Relaxed structures: CdSiAs2

In CdSiAs2, a fraction x of the Si atoms was replaced by Ge. Every composition used one cell of 8 atoms with 2 of these sites, and the atoms and the lattice relaxed.

CdSiAs2 (I-42d), relaxed in PBE (CP2K):
{"group": "I-42d", "cell": {"a": 5.994, "c": 11.123}, "sites": [["As", "8d", 0.2107, 0.25, 0.625], ["Cd", "4a", 0, 0, 0], ["Si", "4b", 0, 0, 0.5]]}

Cd2SiGeAs4 (I-4), relaxed in PBE (CP2K):
{"group": "I-4", "cell": {"a": 6.033, "c": 11.326}, "sites": [["As", "8g", 0.2172, 0.2432, 0.6218], ["Cd", "2a", 0, 0, 0], ["Cd", "2c", 0, 0.5, 0.25], ["Ge", "2d", 0, 0.5, 0.75], ["Si", "2b", 0, 0, 0.5]]}
